Computed properties of Ti4P5 (I4/m)

Ti4P5 was modelled from Ti4N5 (I4/m) by replacing N by P.

VASP relaxed the cell in r2SCAN, with PBE PAW potentials (P, Ti_sv), a 520 eV cutoff, Gaussian smearing of 0.1 eV. That geometry also served for LDA (VASP). A copy was also relaxed with PBEsol (Quantum ESPRESSO) and the machine-learned potential PET-OMAD-S.

Computing times, on virtual CPUs of a shared AMD EPYC server
Method | k-points | One run
r2SCAN (VASP) | 9×9×9 | not given
r2SCAN (GPAW) | 9×9×9 | 17 min on 8 CPUs
PBEsol (Quantum ESPRESSO) | 9×9×9 | not given
LDA (VASP) | 9×9×9 | not given
PET-OMAD-S | n/a | under 1 s on 1 CPU
PBEsol+DMFT (w2dynamics) | 8×8×8 | not given
One run is the wall time to compute the 9-atom cell from scratch, at fixed geometry with those k-points, plus any analysis of its bands, orbitals and charges, which differs between methods. DMFT's k-points and times are for primitive cells, which can have fewer atoms, and one run covers its bands and all the iterations of its loop.

The formation energy's elemental references include orthorhombic P. The density of states is a broadened average over interpolated bands, and can be 20% or more from the value at the Fermi level itself.

The crystal is tetragonal (I4/m). Its primitive cell in POSCAR format:
Ti4P5
1.0
-5.5131 -2.4797 0
5.5131 -2.4797 0
0 2.4797 5.5131
P Ti
5 4
Direct
0 0 0
0.2075 0.5971 0.8046
0.7925 0.4029 0.1954
0.4029 0.2075 0.6105
0.5971 0.7925 0.3895
0.0989 0.2984 0.3973
0.9011 0.7016 0.6027
0.7016 0.0989 0.8005
0.2984 0.9011 0.1995

Property | Method and value
Formation energy (eV/atom) | r2SCAN gives −1.022, PBEsol gives −0.977, PET-OMAD-S gives −0.985
Volume per atom (Å³) | r2SCAN gives 16.75, PBEsol gives 15.97, PET-OMAD-S gives 15.69
Bulk modulus (GPa) | PET-OMAD-S gives 85
Density of states at E_F (states/eV per atom) | r2SCAN gives 0.35, PBEsol gives 0.41, LDA gives 0.42

It has no band gap in r2SCAN, and the states at the Fermi level are mainly Ti d. Dynamical mean-field theory (PBEsol+DMFT in w2dynamics; U = 3.7 eV and J = 0.57 eV on Ti d; a static U of 2 eV on P p) describes the paramagnet at 600 K. Such results depend on U and J, and some true Mott insulators stay metals. The paramagnet is a Fermi liquid. It has a mass enhancement of 1.1 and no large unscreened d moment.

At 0 K, PET-OMAD-S finds no imaginary vibration in a supercell of 72 atoms.